Relaxed structures: Fe4Co2PdNi

The amount of Ru in Fe4Co2PdNi was varied, by putting it in place of one Co atom (13-fold site) in cells of 32 and 16 atoms. In each cell the atoms and the lattice relaxed.

Ru substituting for Co (13-fold site) in Fe4Co2PdNi (P4mm), 12.5% Ru, spin-polarized, relaxed in PBEsol (VASP):
{"group": "I4mm", "cell": {"a": 5.348, "c": 26.023}, "sites": [["Co", "2a", 0, 0, 0.3091], ["Co", "2a", 0, 0, 0.6967], ["Co", "2a", 0, 0, 0.813], ["Co", "4b", 0, 0.5, 0.1964], ["Co", "4b", 0, 0.5, 0.3112], ["Fe", "8c", 0.2417, 0.2417, 0.6341], ["Fe", "8c", 0.2457, 0.2457, 0.3693], ["Fe", "8c", 0.2461, 0.2461, 0.7544], ["Fe", "8c", 0.2462, 0.2462, 0.992], ["Ni", "2a", 0, 0, 0.4319], ["Ni", "2a", 0, 0, 0.9283], ["Ni", "4b", 0, 0.5, 0.4301], ["Pd", "2a", 0, 0, 0.0651], ["Pd", "2a", 0, 0, 0.5609], ["Pd", "4b", 0, 0.5, 0.0628], ["Ru", "2a", 0, 0, 0.1945]]}

Ru substituting for Co (13-fold site) in Fe4Co2PdNi (P4mm), 25% Ru, spin-polarized, relaxed in PBEsol (VASP):
16
Lattice="0 0 -3.6006 -3.6006 0 0 1.8003 14.112 1.8003" pbc="T T T"
Co 0 1.577 -1.8
Fe -1.8 3.37 -1.8
Pd 0 5.305 -1.8
Fe -1.8 7.254 -1.8
Ni 0 8.959 -1.8
Fe -1.8 10.67 -1.8
Co 0 12.356 -1.8
Fe -1.8 13.991 -1.8
Ru -1.8 1.609 0
Fe 0 3.37 0
Pd -1.8 5.311 0
Fe 0 7.254 0
Ni -1.8 8.958 0
Fe 0 10.67 0
Co -1.8 12.362 0
Fe 0 13.991 0
